Relaxed structures: CaLa2SnO

In CaLa2SnO, every Sn atom was replaced by Ge or Pt. Each began in the structure of CaLa2SnO, and the atoms and the lattice relaxed within its symmetry.

CaLa2SnO (P4/mmm), relaxed in r2SCAN+rVV10:
{"group": "P4/mmm", "cell": {"a": 5.067, "c": 4.796}, "sites": [["Ca", "1a", 0, 0, 0], ["La", "2e", 0, 0.5, 0.5], ["O", "1b", 0, 0, 0.5], ["Sn", "1c", 0.5, 0.5, 0]]}

CaLa2GeO (P4/mmm), unstable to distortion according to a learned potential, relaxed in PBEsol:
{"group": "P4/mmm", "cell": {"a": 4.938, "c": 4.647}, "sites": [["Ca", "1a", 0, 0, 0], ["Ge", "1c", 0.5, 0.5, 0], ["La", "2e", 0, 0.5, 0.5], ["O", "1b", 0, 0, 0.5]]}

CaLa2GeO (P4/mmm), unstable to distortion according to a learned potential, relaxed in r2SCAN+rVV10:
{"group": "P4/mmm", "cell": {"a": 4.99, "c": 4.659}, "sites": [["Ca", "1a", 0, 0, 0], ["Ge", "1c", 0.5, 0.5, 0], ["La", "2e", 0, 0.5, 0.5], ["O", "1b", 0, 0, 0.5]]}

CaLa2PtO (P4/mmm), unstable to distortion according to a learned potential, relaxed in PBEsol:
{"group": "P4/mmm", "cell": {"a": 4.974, "c": 4.471}, "sites": [["Ca", "1a", 0, 0, 0], ["La", "2e", 0, 0.5, 0.5], ["O", "1b", 0, 0, 0.5], ["Pt", "1c", 0.5, 0.5, 0]]}

CaLa2PtO (P4/mmm), unstable to distortion according to a learned potential, relaxed in r2SCAN+rVV10:
{"group": "P4/mmm", "cell": {"a": 5.029, "c": 4.472}, "sites": [["Ca", "1a", 0, 0, 0], ["La", "2e", 0, 0.5, 0.5], ["O", "1b", 0, 0, 0.5], ["Pt", "1c", 0.5, 0.5, 0]]}

CaLa2GeO (P4/mmm), held on the lattice of CaLa2SnO, relaxed in r2SCAN:
{"group": "P4/mmm", "cell": {"a": 5.089, "c": 4.818}, "sites": [["Ca", "1a", 0, 0, 0], ["Ge", "1c", 0.5, 0.5, 0], ["La", "2e", 0, 0.5, 0.5], ["O", "1b", 0, 0, 0.5]]}

CaLa2GeO (P4/mmm), held on the lattice of CaLa2SnO, relaxed in PBEsol:
{"group": "P4/mmm", "cell": {"a": 5.007, "c": 4.786}, "sites": [["Ca", "1a", 0, 0, 0], ["Ge", "1c", 0.5, 0.5, 0], ["La", "2e", 0, 0.5, 0.5], ["O", "1b", 0, 0, 0.5]]}

CaLa2GeO (P4/mmm), held on the lattice of CaLa2SnO, relaxed in r2SCAN+rVV10:
{"group": "P4/mmm", "cell": {"a": 5.067, "c": 4.796}, "sites": [["Ca", "1a", 0, 0, 0], ["Ge", "1c", 0.5, 0.5, 0], ["La", "2e", 0, 0.5, 0.5], ["O", "1b", 0, 0, 0.5]]}
